Mg12Zn2InGa3 (P-6)

Mg12Zn2InGa3 was modelled from Mg6CuGa2 (P-62m) by replacing Cu by Zn, then replacing 25% of the Ga by In in an ordered pattern.

Method
The geometry is from r2SCAN (our DFT code, 500 eV cutoff) under symmetry constraints. Values from the hybrid HSE06 (our DFT code), the machine-learned potential SevenNet-0 and LDA (VASP) follow a separate relaxation.

Computing times, on virtual CPUs of a shared AMD EPYC server
Method | k-points | One run
r2SCAN (our DFT code) | 5×5×5 | 1.8 min on 1 CPU
r2SCAN (VASP) | 5×5×5 | not given
LDA (VASP) | 5×5×5 | not given
MVS (VASP) | 5×5×5 | not given
MS2 (VASP) | 5×5×5 | not given
HSE06 (our DFT code) | 5×5×5 | 2.7 min on 12 CPUs
SevenNet-0 | n/a | under 1 s on 1 CPU
One run is the wall time to compute the 18-atom cell from scratch, at fixed geometry with those k-points, plus any analysis of its bands, orbitals and charges, which differs between methods.

HSE06 tends to make a metal's bands too wide and its moments too large, so a GGA is often nearer to measurement. The density of states is a broadened average over interpolated bands, and can be 20% or more from the value at the Fermi level itself. The k-mesh alone can make changes of about 3% in the density of states, so its trend here is hardly resolved.

Structure
data_Mg12Zn2InGa3
_symmetry_space_group_name_H-M 'P-6'
_symmetry_Int_Tables_number 174
_cell_length_a 7.893
_cell_length_b 7.893
_cell_length_c 6.653
_cell_angle_alpha 90
_cell_angle_beta 90
_cell_angle_gamma 120
loop_
_atom_site_label
_atom_site_fract_x
_atom_site_fract_y
_atom_site_fract_z
Mg1 0.009 0.6283 0.2537
Mg2 0.0032 0.2616 0
Mg3 0.2915 0.0042 0.5
Zn1 0 0 0.2802
In1 0.6667 0.3333 0
Ga1 0.6667 0.3333 0.5
Ga2 0.3333 0.6667 0
Ga3 0.3333 0.6667 0.5

Properties
Method | Formation energy (eV/atom) | Volume per atom (Å³) | Bulk modulus (GPa) | Density of states within 0.4 eV of E_F (states/eV per atom)
r2SCAN | −0.115 | 19.94 | n/a | 0.36
HSE06 | −0.106 | 20.35 | n/a | 0.34
SevenNet-0 | −0.096 | 20.65 | 41 | n/a
LDA | −0.125 | 19.06 | n/a | 0.38

It has no band gap in r2SCAN. It has none in HSE06 either.

Stability
At 0 K, SevenNet-0 finds it unstable, with imaginary vibration at the zone centre (down to 51i cm⁻¹).